Relaxed structures: YbCrO3

One point defect at a time was put into YbCrO3: O vacancy (4-fold site); O interstitial; Li interstitial. The perfect cell has 40 atoms. Its lattice was held, and the atoms relaxed.

YbCrO3 (Pnma), spin-polarized, relaxed in PBEsol (VASP):
{"group": "Pnma", "cell": {"a": 5.491, "b": 7.409, "c": 5.113}, "sites": [["Cr", "4a", 0, 0, 0], ["O", "4c", 0.043, 0.75, 0.1198], ["O", "8d", 0.1941, 0.5599, 0.6873], ["Yb", "4c", 0.0759, 0.25, 0.4768]]}

A neutral O vacancy (4-fold site) in YbCrO3 (Pnma), 40-atom cell, spin-polarized, relaxed in PBEsol (VASP):
39
Lattice="-5.4913 0 -5.1126 5.4913 0 -5.1126 0 -7.4092 -5.1126" pbc="T T T"
O -1.076 -6.944 -13.749
Yb 0.412 -5.557 -12.91
O -0.224 -5.557 -10.847
Cr -5.486 -7.404 -10.223
Cr -0.001 -7.405 -10.229
Cr -0.001 -3.708 -10.229
Yb -2.326 -5.557 -10.091
Yb 3.175 -5.557 -10.107
O 0.239 -1.852 -9.616
O 1.681 -6.961 -9.269
O -3.816 -6.947 -9.262
O -3.816 -4.167 -9.262
O 1.681 -4.152 -9.269
O -1.061 -6.962 -8.627
O -1.061 -4.152 -8.627
O 4.415 -4.169 -8.637
O 2.985 -1.858 -8.277
O -2.506 -1.846 -8.277
Yb 0.414 -5.557 -7.788
Cr -2.745 -7.349 -7.667
Cr -2.745 -3.765 -7.667
Cr 2.744 -3.702 -7.665
Cr -2.747 -0.002 -7.665
Yb -0.419 -1.853 -7.553
O 2.502 -5.557 -7.044
O -4.431 -3.316 -6.729
O 1.07 -3.242 -6.704
O 1.06 -0.389 -6.729
O -1.698 -3.321 -6.061
O 3.817 -3.239 -6.071
O -1.675 -0.465 -6.071
O 3.794 -0.383 -6.061
O -0.235 -5.557 -5.728
Yb -3.155 -1.877 -5.226
Yb 2.336 -1.827 -5.226
Cr 0.006 -3.71 -5.11
O 0.239 -1.853 -4.503
Yb -0.419 -1.852 -2.44
O 1.07 -0.463 -1.592

A neutral O interstitial in YbCrO3 (Pnma), 40-atom cell, spin-polarized, relaxed in PBEsol (VASP):
41
Lattice="-5.4913 0 -5.1126 5.4913 0 -5.1126 0 -7.4092 -5.1126" pbc="T T T"
O -1.067 -6.946 -13.751
Yb 0.413 -5.534 -12.929
O -0.233 -5.534 -10.859
Cr -0.034 -7.345 -10.278
Cr -5.479 -7.398 -10.216
Cr 0.012 -3.716 -10.216
Yb -2.344 -5.571 -10.13
Yb 3.148 -5.542 -10.13
O 0.234 -1.852 -9.635
O -3.809 -6.989 -9.269
O 1.651 -6.869 -9.289
O -3.84 -4.245 -9.29
O 1.682 -4.125 -9.269
O -1.086 -6.961 -8.651
O 4.405 -4.153 -8.651
O -1.067 -4.168 -8.639
O -2.404 -1.852 -8.323
O 2.926 -1.852 -8.227
Yb 0.413 -5.58 -7.816
Cr -2.758 -7.387 -7.679
Cr -2.757 -3.701 -7.712
Cr 2.733 -3.727 -7.679
Yb -0.391 -1.852 -7.566
O 2.5 -5.564 -7.076
O -2.991 -5.55 -7.076
O -4.417 -3.268 -6.683
O 1.069 -3.268 -6.704
O 1.069 -0.437 -6.704
O -1.71 -3.299 -6.109
O 3.813 -3.302 -6.062
O -1.71 -0.406 -6.109
O 3.813 -0.403 -6.062
O -0.233 -5.58 -5.747
Yb 2.387 -1.852 -5.315
Cr -0.034 -3.769 -5.166
Yb -3.152 -1.852 -5.223
O -0.242 -1.852 -4.731
O 0.915 -1.852 -3.814
Cr 2.735 -0.003 -2.599
Yb -0.489 -1.852 -2.295
O 1.074 -0.437 -1.571

A neutral Li interstitial in YbCrO3 (Pnma), 40-atom cell, spin-polarized, relaxed in PBEsol (VASP):
41
Lattice="-5.4913 0 -5.1126 5.4913 0 -5.1126 0 -7.4092 -5.1126" pbc="T T T"
O -1.018 -6.973 -13.815
Yb 0.459 -5.562 -12.972
O -0.211 -5.543 -10.917
Cr -5.386 -7.366 -10.288
Cr -0.026 -7.373 -10.287
Cr 0.105 -3.747 -10.288
Yb 3.194 -5.6 -10.169
Yb -2.297 -5.513 -10.169
Li -1.287 -1.852 -9.952
O 0.367 -1.852 -9.59
O 1.673 -6.982 -9.352
O -3.819 -4.132 -9.352
O -3.744 -6.936 -9.33
O 1.748 -4.178 -9.33
O -1.046 -6.956 -8.667
O 4.445 -4.157 -8.667
O -1.018 -4.14 -8.702
O -2.452 -1.852 -8.496
O 2.999 -1.852 -8.303
Yb 0.459 -5.552 -7.859
Cr -2.724 -3.698 -7.767
Cr -2.708 -7.402 -7.717
Cr 2.784 -3.712 -7.717
Yb -0.428 -1.852 -7.518
O 2.543 -5.568 -7.117
O -2.949 -5.546 -7.117
O 1.057 -3.29 -6.794
O -4.377 -3.243 -6.784
O 1.057 -0.415 -6.794
O -1.669 -3.26 -6.16
O -1.669 -0.444 -6.16
O 3.846 -3.218 -6.076
O 3.846 -0.486 -6.076
O -0.211 -5.57 -5.804
Yb 2.067 -1.852 -5.427
Yb -3.099 -1.852 -5.266
Cr -0.026 -3.741 -5.175
O 0.119 -1.852 -4.599
Cr 2.767 -0.007 -2.655
Yb -0.39 -1.852 -2.516
O 1.114 -0.462 -1.672
